Monoclinic Hf3Zr3C2N2 from first principles

This crystal was built from Zr3CN (R3m; itself made from Hf3N2 by substitution) by making a 1 + 1 superlattice of Zr and Hf (10-10) planes.

Method
The DFT code relaxed the cell in LDA, with the DFT code's soft PAW datasets, plane waves to 420 eV, Gaussian smearing of 0.1 eV. That geometry also served for r2SCAN. A copy was also relaxed with the machine-learned potential PET-OMat-S.

Computing times, on virtual CPUs of a shared Intel Xeon (Granite Rapids) server
Method | k-points | One run
LDA | 9×6×4 | 3.8 min on 1 CPU
r2SCAN | 9×6×4 | 5.4 min on 1 CPU
PET-OMat-S | n/a | under 1 s on 1 CPU
One run is the wall time to compute the 10-atom cell from scratch, at fixed geometry with those k-points, plus any analysis of its bands, orbitals and charges, which differs between methods.

The density of states is a broadened average over interpolated bands, and can be 20% or more from the value at the Fermi level itself. The formation energy's elemental references include diamond-cubic C.

Structure
The crystal is monoclinic (Pm). Its primitive cell in POSCAR format:
Hf3Zr3C2N2
1.0
0 3.2354 0
-0.0182 0 5.6122
7.7536 0 -1.896
C N Hf Zr
2 2 3 3
Direct
0 0.3921 0.1729
0.5 0.8924 0.171
0 0.6074 0.8258
0.5 0.1069 0.8279
0 0.2228 0.6774
0 0.7786 0.3255
0 0.9996 0.9992
0.5 0.7212 0.6698
0.5 0.2793 0.3321
0.5 0.4996 0.9984

Properties
Method | Formation energy (eV/atom) | Volume per atom (Å³) | Bulk modulus (GPa) | Density of states within 0.4 eV of E_F (states/eV per atom)
LDA | −1.285 | 14.07 | n/a | 0.51
PET-OMat-S | −1.162 | 14.80 | 168 | n/a
r2SCAN | n/a | n/a | n/a | 0.45

It has no band gap in LDA, and the states at the Fermi level are mainly Zr d and Hf d.

Stability
At 0 K, PET-OMat-S finds no imaginary vibration in a supercell of 80 atoms.